Magnetic moments of CsCaVF7 (Cmcm)

The starting structure is that of RbCaHfF7 (Cmcm), with Hf replaced by V, and Rb replaced by Cs.

VASP relaxed the atoms and the lattice in PBE+U, with PBE PAW potentials (F, Ca_pv, V_pv, Cs_sv), a 520 eV cutoff, Gaussian smearing of 0.05 eV, U = 3.25 eV on V d and 4×4×3 k-points along the computed cell's own vectors. r2SCAN was run once at that geometry, with no U, from the same starting spins. The spins are collinear and spin–orbit coupling is left out, so no moment has an orbital part. An atom's moment is the part within a sphere round it, so the atoms' moments needn't add up to the cell's. In a test, such moments on V to Ni lay typically 0.2 to 0.4 μB from measured ordered moments. In a test, a search of spin orders like the one below ended with antiparallel spins for three in four known antiferromagnets, and with parallel ones for seven in eight ferromagnets.

Computing times, on virtual CPUs of a shared server
Method | k-points | Work | Runs | Total CPU time
PBE+U (VASP) | 4×4×3 | 1 cell of 20 atoms, relaxed | 4 | 2.1 h
r2SCAN (VASP) | 4×4×3 | 1 cell of 20 atoms, fixed geometry | 1 | 2 h
A total includes any relaxation, mostly from another method's geometry, and further runs for band edges, spin states, other properties or references, whose cells and meshes can differ.

The PBE+U formation energy is against the pure elements, each relaxed by the same method but with no U on V. It includes the fitted corrections of Wang et al. (2021) that the Materials Project uses: −0.462 eV for each F and −1.700 eV for each V. In a test on known compounds, such values lay typically 0.05 eV per atom from measured enthalpies, and over 0.18 in one case of ten. It doesn't show whether the crystal is stable against other compounds.

The crystal is orthorhombic (Cmcm). Its 20-atom cell in extended XYZ format, in Å:
20
Lattice="3.3999 -5.64 0 3.3999 5.64 0 0 0 8.4733" pbc="T T T"
F 5.348 -1.599 6.355
F 1.452 1.599 2.118
F 1.452 -1.599 6.355
F 5.348 1.599 2.118
F 3.4 -0.239 6.355
F 3.4 0.239 2.118
F 3.4 -2.184 4.441
F 3.4 2.184 4.032
F 3.4 2.184 0.204
F 3.4 -2.184 8.269
F 1.145 1.866 6.355
F 5.655 -1.866 2.118
F 5.655 1.866 6.355
F 1.145 -1.866 2.118
Ca 3.4 2.183 6.355
Ca 3.4 -2.183 2.118
V 3.4 -2.145 6.355
V 3.4 2.145 2.118
Cs 0 0 4.237
Cs 0 0 0

Spin moments in μB, in the same order of atoms:
PBE+U: 0.00 0.00 0.00 0.00 −0.02 −0.02 0.01 0.01 0.01 0.01 −0.02 −0.02 −0.02 −0.02 0.00 0.00 1.01 1.01 0.00 0.00
r2SCAN: 0.00 0.00 0.00 0.00 −0.03 −0.03 0.01 0.01 0.01 0.01 −0.02 −0.02 −0.02 −0.02 0.00 0.00 1.00 1.00 0.00 0.00

Property | Method and value
Net spin moment of the 20-atom cell | PBE+U gives 2.00 μB, r2SCAN gives 2.00 μB
Formation energy | PBE+U gives −3.430 eV/atom
Volume | PBE+U gives 16.25 Å³ per atom

In PBE+U the state given has parallel spins, and a gap at the computed k-points. Its spins started with sizes of 3 μB on V. The crystal was first relaxed from a start with parallel spins, and one other pattern of signs was then tried at that geometry. The first state is the one given. The other had antiparallel spins that cancel, and lay within 1 meV per atom of V of it, above or below. So small a difference leaves the true order open. The relaxation kept the symmetry of the atoms and their starting spins. Any distortions of under 0.02 Å were then averaged out.